Relaxed structures from a DFT study of Ir on Al's site in AlN (P63mc)

They can include metastable forms and reference structures, such as a clean host or a free molecule. Learned potentials proposed many of the starting structures, and made any amorphous part.

A periodic cell (Al31IrN32, atomic moments summing to 1.6 μB), relaxed in r2SCAN:
64
Lattice="7.7677 2.6908 -4.9791 -1.5535 8.0724 -4.9791 7.7677 2.6908 4.9791" pbc="T T T"
N 4.659 9.864 -8.045
N 7.77 9.856 -8.039
Al 3.11 8.968 -7.456
Al 6.21 8.972 -7.454
N 4.657 6.279 -5.561
N 7.76 6.521 -5.601
N 3.138 8.972 -5.562
N 6.203 8.998 -5.564
N 9.338 8.991 -5.564
N 10.864 11.634 -5.564
Ir 7.778 4.485 -5.122
Al 4.608 4.492 -4.954
Al 0.017 7.127 -4.952
Al 3.101 7.178 -4.979
Al 6.178 7.217 -4.953
Al 9.347 7.21 -4.955
Al 4.666 9.878 -4.977
Al 7.77 9.86 -4.984
Al 10.874 9.866 -4.964
Al 12.411 12.517 -4.956
N 1.558 4.488 -3.083
N 4.648 4.49 -3.061
N 10.884 4.486 -3.06
N 3.106 7.175 -3.082
N 6.203 7.183 -3.06
N 9.322 7.177 -3.065
N 12.413 7.183 -3.088
N 4.66 9.859 -3.084
N 7.77 9.851 -3.089
N 10.873 9.867 -3.065
N 13.966 9.875 -3.089
N 7.768 4.485 -3.041
Al -0.006 3.645 -2.488
Al 3.1 3.582 -2.482
Al 6.198 3.582 -2.488
Al 9.336 3.579 -2.482
Al 1.563 6.278 -2.479
Al 4.654 6.282 -2.479
Al 7.764 6.295 -2.486
Al 10.87 6.279 -2.475
Al 3.113 8.959 -2.479
Al 6.214 8.977 -2.481
Al 9.324 8.966 -2.477
Al 12.426 8.969 -2.481
N 1.767 0.771 -0.622
N 3.108 3.588 -0.583
N 6.217 3.603 -0.574
N 9.311 3.593 -0.571
N 13.772 6.164 -0.622
N 4.653 6.281 -0.585
N 7.755 6.268 -0.572
N 10.845 6.271 -0.585
N 9.334 8.938 -0.584
N 6.214 8.968 -0.582
Al 3.155 1.802 0.026
Al 4.654 4.495 -0.002
Al 7.765 4.486 0.043
Al 10.881 4.484 -0.004
Al 6.2 7.175 -0.003
Al 9.314 7.162 0.003
N 10.887 4.488 1.891
N 7.767 4.485 2.021
Al 6.162 3.562 2.493
Al 9.373 3.556 2.487

A periodic cell (Al31IrN32, charge +2), relaxed in r2SCAN:
64
Lattice="7.7677 2.6908 -4.9791 -1.5535 8.0724 -4.9791 7.7677 2.6908 4.9791" pbc="T T T"
N 4.666 9.865 -8.042
N 7.774 9.864 -8.041
Al 3.11 8.964 -7.462
Al 6.219 8.969 -7.457
N 4.671 6.278 -5.562
N 7.774 6.374 -5.59
N 3.116 8.968 -5.566
N 6.221 8.974 -5.566
N 9.326 8.978 -5.567
N 10.874 11.661 -5.567
Ir 7.767 4.489 -5.152
Al 3.108 7.18 -4.971
Al 4.67 9.867 -4.986
Al 7.771 9.864 -4.981
Al 10.879 9.87 -4.967
Al 4.594 4.518 -4.934
Al 0.015 7.101 -4.934
Al 6.156 7.224 -4.933
Al 9.388 7.227 -4.934
Al 12.422 12.481 -4.934
N 1.566 4.493 -3.087
N 4.66 4.489 -3.062
N 7.773 4.488 -3.111
N 10.885 4.49 -3.063
N 3.115 7.178 -3.078
N 6.214 7.181 -3.061
N 9.328 7.18 -3.063
N 12.422 7.183 -3.086
N 4.665 9.859 -3.087
N 7.772 9.86 -3.083
N 10.878 9.869 -3.072
N 13.979 9.875 -3.085
Al 3.106 3.587 -2.483
Al 6.187 3.573 -2.479
Al 9.36 3.571 -2.475
Al 1.573 6.282 -2.485
Al 4.657 6.285 -2.473
Al 7.771 6.318 -2.476
Al 10.881 6.283 -2.477
Al 3.118 8.96 -2.484
Al 6.22 8.978 -2.483
Al 9.331 8.977 -2.483
Al 12.43 8.974 -2.49
N 1.633 0.856 -0.61
N 3.108 3.587 -0.582
N 6.227 3.597 -0.582
N 9.314 3.596 -0.578
N 13.906 6.232 -0.613
N 4.657 6.286 -0.584
N 7.77 6.271 -0.578
N 10.879 6.278 -0.586
N 6.22 8.977 -0.582
N 9.331 8.971 -0.588
Al 3.184 1.826 0.044
Al 4.665 4.502 -0.007
Al 7.771 4.488 0.022
Al 10.882 4.49 -0.003
Al 6.205 7.173 -0.006
Al 9.33 7.176 -0.006
N 10.888 4.491 1.896
N 7.77 4.488 1.999
Al 6.174 3.566 2.42
Al 9.368 3.567 2.422
Al 7.773 6.331 2.421

A periodic cell (Al31IrN32, charge +4, atomic moments summing to 1.6 μB), relaxed in r2SCAN:
64
Lattice="7.7677 2.6908 -4.9791 -1.5535 8.0724 -4.9791 7.7677 2.6908 4.9791" pbc="T T T"
N 4.662 9.865 -8.043
N 7.765 9.865 -8.046
Al 6.215 8.966 -7.448
N 4.659 6.279 -5.565
N 7.772 6.3 -5.557
N 3.109 8.965 -5.564
N 6.219 8.971 -5.559
N 9.31 8.975 -5.565
N 10.864 11.666 -5.565
Ir 7.765 4.486 -5.083
Al 3.098 7.18 -4.963
Al 4.666 9.859 -4.98
Al 7.765 9.858 -4.972
Al 10.87 9.869 -4.967
Al 4.557 4.541 -4.93
Al 6.113 7.236 -4.929
Al 9.419 7.243 -4.927
Al 12.418 12.438 -4.927
N 7.766 4.485 -3.165
N 1.556 4.488 -3.074
N 4.66 4.489 -3.066
N 10.874 4.487 -3.067
N 3.108 7.174 -3.071
N 6.209 7.174 -3.066
N 9.322 7.174 -3.064
N 12.42 7.175 -3.069
N 4.658 9.862 -3.074
N 7.766 9.86 -3.065
N 10.874 9.866 -3.075
N 13.977 9.872 -3.069
Al 3.099 3.586 -2.481
Al 1.571 6.278 -2.482
Al 4.648 6.285 -2.464
Al 10.877 6.278 -2.468
Al 3.115 8.953 -2.483
Al 6.211 8.976 -2.481
Al 9.332 8.984 -2.481
Al 12.42 8.973 -2.49
Al 10.867 11.643 -2.481
Al 6.128 3.541 -2.445
Al 9.406 3.538 -2.444
Al 7.764 6.375 -2.446
N 1.566 0.889 -0.581
N 3.11 3.591 -0.583
N 6.221 3.593 -0.574
N 9.311 3.593 -0.573
N 4.65 6.284 -0.576
N 7.766 6.269 -0.575
N 10.875 6.273 -0.579
N 13.965 6.262 -0.578
N 6.212 8.964 -0.582
N 9.325 8.968 -0.585
Al 3.213 1.848 0.05
Al 4.661 4.508 0.002
Al 7.767 4.484 0.01
Al 10.88 4.49 0.007
Al 6.193 7.163 0.002
Al 9.329 7.174 -0.001
Al 7.772 9.746 0.05
N 10.878 4.489 1.915
N 7.764 4.486 1.966
Al 6.182 3.571 2.371
Al 9.348 3.571 2.369
Al 7.766 6.313 2.371

A periodic cell (Al31IrN32, charge -4), relaxed in r2SCAN:
64
Lattice="7.7677 2.6908 -4.9791 -1.5535 8.0724 -4.9791 7.7677 2.6908 4.9791" pbc="T T T"
N 4.628 9.836 -8.022
N 7.803 9.76 -7.961
Al 3.057 8.975 -7.429
Al 6.201 8.952 -7.446
N 7.716 6.495 -5.705
N 4.613 6.294 -5.558
N 6.157 8.98 -5.568
N 9.369 8.924 -5.542
N 3.057 8.98 -5.532
N 10.928 11.623 -5.543
Al 7.777 9.816 -5.053
Al 9.266 7.059 -4.952
Al 3.05 7.198 -4.964
Al 6.206 7.158 -4.991
Al 4.607 9.852 -4.965
Al 10.872 9.855 -4.955
Al 12.486 12.64 -4.954
Al -0.125 7.341 -4.91
Ir 8.131 4.279 -4.566
N 7.755 9.809 -3.178
N 1.571 4.458 -3.094
N 4.634 4.478 -3.083
N 3.115 7.16 -3.059
N 6.196 7.183 -3.083
N 12.393 7.207 -3.095
N 4.683 9.849 -3.09
N 10.847 9.871 -3.052
N 13.927 9.866 -3.098
N 10.975 4.49 -2.98
N 9.322 7.203 -3.041
Al 9.303 3.586 -2.592
Al 3.093 3.557 -2.496
Al 6.171 3.559 -2.472
Al 4.67 6.26 -2.488
Al 7.762 6.305 -2.479
Al 10.874 6.282 -2.467
Al 6.224 8.979 -2.496
Al 12.401 8.975 -2.474
N 7.678 4.519 -2.429
Al 1.577 6.218 -2.445
Al 3.161 8.961 -2.446
Al 9.281 8.993 -2.45
N 1.783 0.755 -0.96
N 13.765 6.198 -0.719
N 9.385 3.54 -0.584
N 3.098 3.587 -0.608
N 4.658 6.269 -0.592
N 10.829 6.305 -0.589
N 6.201 8.963 -0.607
N 9.279 8.992 -0.554
N 6.107 3.539 -0.544
N 7.748 6.378 -0.546
Al 7.745 4.486 -0.259
Al 10.913 4.484 -0.074
Al 4.616 4.473 0.007
Al 6.194 7.203 0.004
Al 9.298 7.213 0.01
Al 12.432 7.174 -0.011
Al 2.894 1.805 0.069
N 7.737 4.493 1.747
N 10.909 4.507 1.801
Al 9.308 3.584 2.266
Al 6.218 3.601 2.457
Al 7.749 6.254 2.453

A periodic cell (Al31IrN32, charge -3, atomic moments summing to 0.8 μB), relaxed in r2SCAN:
64
Lattice="7.7677 2.6908 -4.9791 -1.5535 8.0724 -4.9791 7.7677 2.6908 4.9791" pbc="T T T"
N 4.63 9.842 -8.046
N 7.783 9.841 -8.048
Al 6.206 8.971 -7.469
Al 3.072 8.97 -7.445
N 7.741 6.416 -5.759
N 4.629 6.282 -5.568
N 9.335 8.913 -5.557
N 6.189 8.964 -5.579
N 10.891 11.61 -5.554
N 3.069 8.968 -5.55
Al 6.231 7.124 -4.998
Al -0.045 7.242 -4.985
Al 3.08 7.186 -4.97
Al 4.626 9.837 -4.967
Al 7.778 9.821 -5.002
Al 10.859 9.836 -4.971
Al 12.429 12.598 -4.98
Al 9.263 7.042 -4.941
Ir 7.956 4.583 -4.471
N 1.56 4.483 -3.118
N 4.628 4.478 -3.077
N 3.106 7.163 -3.068
N 6.205 7.189 -3.082
N 12.403 7.202 -3.096
N 4.673 9.839 -3.092
N 7.761 9.839 -3.118
N 10.861 9.875 -3.069
N 13.938 9.883 -3.116
N 10.944 4.484 -3.027
N 9.348 7.227 -3.032
Al 6.145 3.546 -2.454
Al 3.079 3.578 -2.495
Al 9.344 3.596 -2.509
Al 1.553 6.243 -2.471
Al 4.669 6.266 -2.498
Al 7.79 6.281 -2.514
Al 10.882 6.286 -2.469
Al 3.143 8.96 -2.461
Al 6.218 8.976 -2.496
Al 9.309 8.996 -2.468
Al 12.416 8.974 -2.487
N 7.702 4.439 -2.405
N 1.674 0.823 -0.785
N 13.781 6.173 -0.714
N 9.395 3.53 -0.564
N 3.097 3.59 -0.607
N 4.654 6.269 -0.603
N 10.839 6.284 -0.587
N 7.749 6.358 -0.569
N 6.198 8.98 -0.6
N 9.305 8.988 -0.577
N 6.107 3.528 -0.533
Al 7.748 4.469 -0.233
Al 2.981 1.815 0.037
Al 4.621 4.476 0.008
Al 10.901 4.479 -0.025
Al 6.195 7.197 -0.017
Al 9.306 7.196 -0.016
Al 12.445 7.161 -0.01
N 7.745 4.477 1.762
N 10.886 4.5 1.856
Al 9.293 3.598 2.384
Al 7.75 6.255 2.388
Al 6.216 3.592 2.457

A periodic cell (Al31IrN32, charge -1, atomic moments summing to 2.4 μB), relaxed in r2SCAN:
64
Lattice="7.7677 2.6908 -4.9791 -1.5535 8.0724 -4.9791 7.7677 2.6908 4.9791" pbc="T T T"
N 4.655 9.87 -8.053
N 7.774 9.863 -8.051
Al 3.106 8.969 -7.462
Al 6.212 8.975 -7.463
N 7.76 6.469 -5.66
N 4.653 6.282 -5.566
N 3.128 8.966 -5.567
N 6.204 8.991 -5.572
N 9.339 8.978 -5.568
N 10.875 11.64 -5.568
Al 3.102 7.178 -4.98
Al 6.207 7.187 -4.98
Al 9.318 7.176 -4.978
Al 7.774 9.849 -4.977
Al 4.659 9.865 -4.97
Al 10.875 9.865 -4.973
Al 12.425 12.559 -4.978
Ir 7.775 4.477 -4.803
N 1.566 4.492 -3.086
N 4.655 4.483 -3.074
N 10.881 4.48 -3.072
N 3.11 7.173 -3.08
N 6.213 7.181 -3.074
N 9.315 7.178 -3.074
N 12.405 7.188 -3.09
N 7.767 9.845 -3.091
N 4.66 9.851 -3.086
N 10.871 9.868 -3.074
N 13.959 9.879 -3.089
N 7.767 4.485 -2.698
Al 3.102 3.585 -2.488
Al 1.559 6.274 -2.483
Al 4.665 6.276 -2.491
Al 10.868 6.277 -2.483
Al 3.114 8.966 -2.483
Al 6.214 8.975 -2.488
Al 9.32 8.97 -2.483
Al 12.425 8.971 -2.484
Al 6.189 3.576 -2.445
Al 9.346 3.573 -2.443
Al 7.765 6.305 -2.444
N 1.725 0.798 -0.686
N 13.811 6.189 -0.682
N 3.103 3.587 -0.59
N 4.657 6.28 -0.594
N 10.85 6.275 -0.592
N 6.212 8.972 -0.591
N 9.334 8.952 -0.588
N 6.176 3.577 -0.544
N 9.353 3.568 -0.544
N 7.758 6.316 -0.544
Al 3.116 1.792 0
Al 4.642 4.491 0.005
Al 7.765 4.485 -0.048
Al 10.892 4.486 0.002
Al 6.199 7.188 0.005
Al 9.321 7.177 0.01
Al 12.414 7.175 -0.001
Al 7.773 9.859 0
N 7.766 4.486 1.873
N 10.892 4.495 1.888
Al 9.329 3.582 2.449
Al 6.204 3.587 2.454
Al 7.763 6.287 2.455

A periodic cell (Al31IrN32, charge +1, atomic moments summing to 0.8 μB), relaxed in r2SCAN:
64
Lattice="7.7677 2.6908 -4.9791 -1.5535 8.0724 -4.9791 7.7677 2.6908 4.9791" pbc="T T T"
N 4.661 9.871 -8.046
N 7.771 9.855 -8.035
Al 3.112 8.969 -7.459
Al 6.209 8.971 -7.455
N 4.647 6.286 -5.562
N 7.717 6.417 -5.585
N 3.138 8.972 -5.563
N 6.209 8.983 -5.562
N 9.322 8.975 -5.564
N 10.87 11.655 -5.564
Ir 7.827 4.45 -5.165
Al 3.098 7.18 -4.974
Al 4.67 9.877 -4.975
Al 7.766 9.859 -4.98
Al 10.87 9.868 -4.963
Al 4.592 4.52 -4.94
Al 0.029 7.1 -4.936
Al 6.149 7.216 -4.939
Al 9.343 7.204 -4.946
Al 12.414 12.523 -4.947
N 1.55 4.483 -3.075
N 4.646 4.492 -3.055
N 7.78 4.477 -3.088
N 10.886 4.486 -3.056
N 3.103 7.177 -3.077
N 6.2 7.183 -3.054
N 9.317 7.172 -3.066
N 12.41 7.186 -3.089
N 4.66 9.869 -3.075
N 7.77 9.85 -3.085
N 10.867 9.87 -3.068
N 13.963 9.876 -3.089
Al -0.018 3.637 -2.513
Al 3.097 3.582 -2.478
Al 6.194 3.584 -2.487
Al 9.347 3.572 -2.476
Al 1.564 6.275 -2.479
Al 4.648 6.285 -2.472
Al 7.76 6.296 -2.487
Al 10.87 6.281 -2.476
Al 3.115 8.961 -2.479
Al 6.214 8.98 -2.478
Al 9.324 8.964 -2.48
Al 12.419 8.974 -2.485
N 1.748 0.784 -0.613
N 3.095 3.579 -0.578
N 6.218 3.603 -0.577
N 9.312 3.592 -0.571
N 4.648 6.285 -0.583
N 7.756 6.266 -0.576
N 10.86 6.275 -0.583
N 13.836 6.252 -0.606
N 9.334 8.94 -0.584
N 6.215 8.983 -0.578
Al 3.187 1.806 0.043
Al 4.649 4.499 -0.005
Al 7.767 4.484 0.036
Al 10.879 4.488 -0.001
Al 6.195 7.177 -0.005
Al 9.316 7.16 0.004
N 10.889 4.49 1.894
N 7.774 4.48 2.02
Al 6.162 3.577 2.466
Al 9.382 3.552 2.455

A periodic cell (Al31IrN32, charge +3, atomic moments summing to 0.8 μB), relaxed in r2SCAN:
64
Lattice="7.7677 2.6908 -4.9791 -1.5535 8.0724 -4.9791 7.7677 2.6908 4.9791" pbc="T T T"
N 4.668 9.87 -8.037
N 7.773 9.866 -8.044
Al 3.104 8.961 -7.462
Al 6.224 8.972 -7.453
N 4.673 6.278 -5.568
N 7.803 6.339 -5.57
N 3.111 8.967 -5.565
N 6.225 8.975 -5.562
N 9.324 8.977 -5.568
N 10.873 11.661 -5.568
Ir 7.731 4.506 -5.132
Al 3.107 7.181 -4.969
Al 4.668 9.862 -4.986
Al 7.774 9.865 -4.977
Al 10.88 9.868 -4.969
Al 4.578 4.53 -4.936
Al 6.142 7.231 -4.938
Al 9.418 7.236 -4.925
Al 12.429 12.448 -4.927
N 7.777 4.486 -3.167
N 1.563 4.492 -3.079
N 4.663 4.491 -3.067
N 10.882 4.488 -3.063
N 3.115 7.176 -3.077
N 6.215 7.18 -3.069
N 9.327 7.175 -3.057
N 12.422 7.18 -3.075
N 4.663 9.863 -3.079
N 7.771 9.862 -3.077
N 10.878 9.869 -3.075
N 13.979 9.878 -3.077
Al 3.106 3.585 -2.483
Al 6.165 3.568 -2.463
Al 9.374 3.561 -2.472
Al 1.573 6.283 -2.486
Al 4.657 6.288 -2.471
Al 7.764 6.338 -2.466
Al 10.881 6.277 -2.473
Al 3.116 8.958 -2.486
Al 6.221 8.979 -2.485
Al 9.332 8.983 -2.483
Al 12.426 8.977 -2.494
N 1.581 0.892 -0.61
N 3.118 3.587 -0.582
N 6.231 3.595 -0.579
N 9.32 3.594 -0.583
N 13.946 6.229 -0.581
N 4.662 6.283 -0.581
N 7.773 6.269 -0.58
N 10.879 6.275 -0.581
N 6.226 8.969 -0.584
N 9.33 8.976 -0.587
Al 3.183 1.829 0.047
Al 4.668 4.502 -0.003
Al 7.779 4.484 0.013
Al 10.884 4.488 0.001
Al 6.208 7.168 -0.003
Al 9.331 7.179 -0.007
Al 7.781 9.791 0.045
N 10.885 4.492 1.903
N 7.765 4.491 1.972
Al 6.183 3.572 2.39
Al 9.355 3.574 2.407
Al 7.77 6.322 2.393

A periodic cell (Al31IrN32, charge -2, atomic moments summing to 1.6 μB), relaxed in r2SCAN:
64
Lattice="7.7677 2.6908 -4.9791 -1.5535 8.0724 -4.9791 7.7677 2.6908 4.9791" pbc="T T T"
N 4.648 9.834 -8.034
N 7.786 9.828 -8.035
Al 6.215 8.95 -7.45
Al 3.096 8.948 -7.446
N 7.758 6.385 -5.687
N 4.648 6.267 -5.552
N 3.106 8.944 -5.552
N 9.345 8.936 -5.554
N 6.208 8.955 -5.558
N 10.901 11.627 -5.552
Al 4.699 4.463 -4.975
Al 6.235 7.126 -4.974
Al 9.288 7.111 -4.969
Al -0.014 7.2 -4.973
Al 3.1 7.163 -4.962
Al 4.651 9.832 -4.961
Al 7.783 9.817 -4.965
Al 10.879 9.844 -4.963
Al 12.454 12.591 -4.969
Ir 7.768 4.464 -4.466
N 1.571 4.469 -3.083
N 4.641 4.463 -3.058
N 10.902 4.46 -3.056
N 3.111 7.156 -3.06
N 6.207 7.175 -3.057
N 9.328 7.173 -3.055
N 12.404 7.177 -3.083
N 4.668 9.834 -3.083
N 7.768 9.825 -3.084
N 10.871 9.85 -3.063
N 13.954 9.86 -3.082
Al 3.094 3.562 -2.475
Al 1.564 6.24 -2.468
Al 4.668 6.255 -2.48
Al 10.878 6.259 -2.471
Al 3.131 8.955 -2.467
Al 6.214 8.966 -2.475
Al 9.319 8.961 -2.468
Al 12.426 8.953 -2.47
Al 6.176 3.545 -2.439
Al 9.367 3.543 -2.437
N 7.773 4.465 -2.427
Al 7.769 6.306 -2.438
N 1.663 0.817 -0.709
N 13.871 6.206 -0.708
N 3.095 3.566 -0.58
N 4.664 6.259 -0.584
N 10.867 6.264 -0.579
N 6.213 8.963 -0.58
N 9.329 8.957 -0.574
N 6.14 3.533 -0.528
N 9.401 3.524 -0.526
N 7.764 6.341 -0.527
Al 7.769 4.465 -0.155
Al 3.064 1.769 0.007
Al 4.63 4.465 0.018
Al 10.911 4.469 0.013
Al 6.202 7.184 0.018
Al 9.33 7.176 0.018
N 7.766 4.468 1.803
N 10.894 4.477 1.895
Al 6.228 3.584 2.442
Al 9.304 3.579 2.44
Al 7.763 6.242 2.442

A periodic cell (Al31IrN32, charge -3, atomic moments summing to 0.8 μB), relaxed in r2SCAN:
64
Lattice="7.7677 2.6908 -4.9791 -1.5535 8.0724 -4.9791 7.7677 2.6908 4.9791" pbc="T T T"
N 7.82 9.802 -7.973
N 4.667 9.87 -8.014
Al 3.108 8.998 -7.431
Al 6.23 8.978 -7.436
N 7.758 6.516 -5.645
N 6.207 9.015 -5.554
N 4.644 6.323 -5.548
N 3.164 9.009 -5.53
N 9.397 8.983 -5.541
N 10.951 11.671 -5.541
Al 4.635 4.525 -4.962
Al 9.309 7.148 -4.968
Al 3.085 7.218 -4.963
Al 6.232 7.2 -4.981
Al 7.806 9.864 -5.033
Al -0.064 7.266 -4.925
Al 4.682 9.9 -4.948
Al 10.909 9.899 -4.949
Al 12.548 12.668 -4.942
Ir 8.135 4.068 -4.834
N 1.586 4.487 -3.077
N 4.645 4.511 -3.062
N 3.132 7.199 -3.057
N 6.213 7.21 -3.08
N 9.33 7.202 -3.06
N 12.421 7.219 -3.076
N 4.697 9.901 -3.061
N 7.781 9.851 -3.148
N 13.965 9.882 -3.08
N 10.95 4.513 -3.023
N 10.874 9.892 -3.044
N 7.686 4.547 -2.731
Al 9.292 3.612 -2.608
Al 0.011 3.602 -2.466
Al 3.113 3.587 -2.485
Al 6.189 3.593 -2.457
Al 4.685 6.298 -2.478
Al 7.765 6.326 -2.468
Al 10.883 6.304 -2.467
Al 6.242 8.997 -2.49
Al 9.311 8.998 -2.45
Al 12.43 8.996 -2.461
Al 1.598 6.263 -2.448
Al 3.162 8.995 -2.445
N 2.015 0.71 -0.876
N 3.136 3.616 -0.588
N 9.377 3.59 -0.605
N 4.678 6.291 -0.58
N 7.771 6.331 -0.556
N 10.849 6.314 -0.589
N 13.788 6.277 -0.631
N 6.231 8.932 -0.612
N 9.328 8.964 -0.554
N 6.186 3.599 -0.545
Al 7.79 4.501 -0.095
Al 10.93 4.507 -0.055
Al 3.1 1.83 0.042
Al 4.663 4.508 0.02
Al 6.222 7.192 0.016
Al 9.318 7.2 0.02
N 7.784 4.511 1.837
N 10.933 4.529 1.824
Al 9.366 3.602 2.363
Al 6.238 3.637 2.521

A periodic cell (Al31IrN32, charge -3, atomic moments summing to 0.9 μB), relaxed in r2SCAN:
64
Lattice="7.7677 2.6908 -4.9791 -1.5535 8.0724 -4.9791 7.7677 2.6908 4.9791" pbc="T T T"
N 7.784 9.791 -7.984
N 4.636 9.86 -8.034
Al 3.069 8.983 -7.433
Al 6.193 8.963 -7.449
N 0.405 8.72 -5.882
N 4.608 6.297 -5.554
N 7.692 6.478 -5.636
N 6.165 8.995 -5.57
N 9.352 8.938 -5.549
N 3.111 8.994 -5.535
N 10.906 11.628 -5.549
Al 9.273 7.081 -4.961
Al 3.046 7.199 -4.973
Al 6.177 7.191 -4.979
Al 7.769 9.833 -5.045
Al 4.635 9.878 -4.961
Al 10.863 9.859 -4.956
Al 12.47 12.625 -4.964
Al -0.086 7.238 -4.93
Ir 8.224 4.235 -4.806
N 7.748 9.818 -3.165
N 1.543 4.459 -3.077
N 4.622 4.491 -3.078
N 3.096 7.17 -3.067
N 6.179 7.19 -3.076
N 9.307 7.185 -3.053
N 12.395 7.203 -3.088
N 4.669 9.87 -3.078
N 13.931 9.866 -3.088
N 10.941 4.491 -3.002
N 10.842 9.874 -3.05
N 7.668 4.534 -2.745
Al 9.279 3.602 -2.609
Al -0.031 3.579 -2.47
Al 3.087 3.57 -2.496
Al 6.163 3.579 -2.467
Al 1.561 6.237 -2.454
Al 4.648 6.274 -2.484
Al 7.741 6.314 -2.465
Al 10.862 6.282 -2.469
Al 3.138 8.966 -2.454
Al 6.21 8.979 -2.496
Al 9.281 8.979 -2.455
Al 12.396 8.976 -2.467
N 13.762 6.221 -0.659
N 3.117 3.604 -0.61
N 6.162 3.583 -0.556
N 9.337 3.567 -0.606
N 4.647 6.275 -0.586
N 7.736 6.311 -0.555
N 10.82 6.29 -0.589
N 6.195 8.938 -0.608
N 9.293 8.936 -0.556
Al 7.758 4.48 -0.085
Al 10.894 4.481 -0.066
Al 4.632 4.488 0.007
Al 6.186 7.182 0.008
Al 9.29 7.174 0.019
Al 12.39 7.181 -0.002
Al 2.995 1.822 0.05
N 7.749 4.485 1.843
N 10.897 4.508 1.815
Al 9.336 3.567 2.337
Al 6.198 3.601 2.51

A periodic cell (Al31IrN32, charge -4), relaxed in r2SCAN:
64
Lattice="7.7677 2.6908 -4.9791 -1.5535 8.0724 -4.9791 7.7677 2.6908 4.9791" pbc="T T T"
N 4.64 9.844 -8.03
N 7.783 9.824 -8.029
Al 3.077 8.985 -7.408
Al 6.21 8.953 -7.431
N 7.75 6.515 -5.846
N 4.628 6.291 -5.552
N 6.195 8.946 -5.543
N 9.352 8.906 -5.526
N 3.092 8.98 -5.518
N 10.913 11.607 -5.532
Al 4.718 4.488 -4.963
Al -0.018 7.225 -4.96
Al 7.788 9.809 -4.985
Al 12.445 12.601 -4.96
Al 6.271 7.04 -4.922
Al 9.251 6.988 -4.892
Al 3.084 7.195 -4.949
Al 4.648 9.837 -4.944
Al 10.86 9.836 -4.945
Ir 7.899 4.82 -4.523
N 1.579 4.487 -3.136
N 4.631 4.489 -3.054
N 12.417 7.217 -3.079
N 7.764 9.848 -3.103
N 4.671 9.864 -3.071
N 13.929 9.885 -3.137
N 10.946 4.494 -3.014
N 3.096 7.17 -3.046
N 6.159 7.246 -3.01
N 9.382 7.264 -2.981
N 10.865 9.897 -3.046
Al 7.771 6.263 -2.585
Al 3.082 3.589 -2.481
Al 9.339 3.586 -2.523
Al 4.66 6.282 -2.471
Al 6.215 9.008 -2.465
Al 12.421 8.989 -2.467
Al 6.152 3.552 -2.443
N 7.725 4.397 -2.391
Al 1.554 6.23 -2.438
Al 10.895 6.3 -2.442
Al 3.147 8.969 -2.441
Al 9.313 9.016 -2.432
N 1.757 0.755 -0.763
N 13.786 6.163 -0.699
N 9.433 3.516 -0.554
N 3.115 3.597 -0.597
N 4.65 6.27 -0.582
N 10.872 6.279 -0.564
N 7.761 6.358 -0.576
N 6.212 8.992 -0.574
N 6.109 3.525 -0.522
N 9.324 8.972 -0.547
Al 7.773 4.46 -0.291
Al 4.631 4.477 0.025
Al 10.92 4.476 -0.007
Al 6.206 7.196 -0.031
Al 9.325 7.183 -0.029
Al 2.968 1.824 0.053
N 7.763 4.472 1.752
N 10.896 4.51 1.875
Al 7.757 6.263 2.341
Al 9.305 3.601 2.428
Al 6.232 3.61 2.479

A periodic cell (Al31IrN32, charge -4), relaxed in r2SCAN:
64
Lattice="7.7677 2.6908 -4.9791 -1.5535 8.0724 -4.9791 7.7677 2.6908 4.9791" pbc="T T T"
N 4.671 9.808 -8.032
N 7.799 9.807 -8.027
Al 6.234 8.94 -7.45
Al 3.107 8.958 -7.448
N 7.784 6.458 -5.651
N 4.633 6.283 -5.554
N 9.383 8.945 -5.554
N 3.229 8.963 -5.554
N 6.249 8.967 -5.562
N 10.925 11.595 -5.537
Ir 7.78 3.832 -5.259
Al 6.245 7.138 -4.996
Al 9.324 7.128 -4.985
Al 3.074 7.189 -4.971
Al 7.818 9.837 -4.979
Al 10.906 9.84 -4.954
Al 4.73 9.868 -4.965
Al 12.567 12.601 -4.973
Al 4.544 4.502 -4.942
N 1.583 4.47 -3.075
N 4.643 4.482 -3.057
N 3.123 7.171 -3.064
N 6.22 7.153 -3.101
N 9.351 7.169 -3.084
N 12.462 7.17 -3.086
N 4.706 9.845 -3.085
N 7.784 9.831 -3.094
N 10.882 9.842 -3.051
N 13.97 9.836 -3.071
N 10.946 4.487 -3.042
N 7.804 4.486 -2.728
Al 6.251 3.563 -2.562
Al 3.112 3.549 -2.475
Al 9.352 3.562 -2.538
Al 1.576 6.247 -2.468
Al 4.683 6.266 -2.482
Al 7.788 6.273 -2.506
Al 10.914 6.278 -2.459
Al 12.439 8.935 -2.468
Al 6.24 8.954 -2.472
Al 9.318 8.96 -2.453
Al 3.171 8.975 -2.435
N 2.07 0.734 -0.662
N 13.49 6.112 -0.663
N 6.193 3.543 -0.619
N 9.419 3.523 -0.611
N 3.146 3.579 -0.578
N 4.668 6.229 -0.587
N 7.766 6.302 -0.606
N 10.775 6.264 -0.579
N 6.223 8.784 -0.616
N 9.32 8.929 -0.566
Al 7.81 4.464 -0.212
Al 3.249 1.81 0.048
Al 4.7 4.452 0.015
Al 10.926 4.461 0.004
Al 6.22 7.092 0.022
Al 9.276 7.166 0.017
Al 7.652 9.912 0.001
N 7.798 4.535 1.674
N 10.889 4.474 1.89
Al 7.784 6.228 2.497
Al 6.373 3.583 2.588
Al 9.224 3.58 2.573
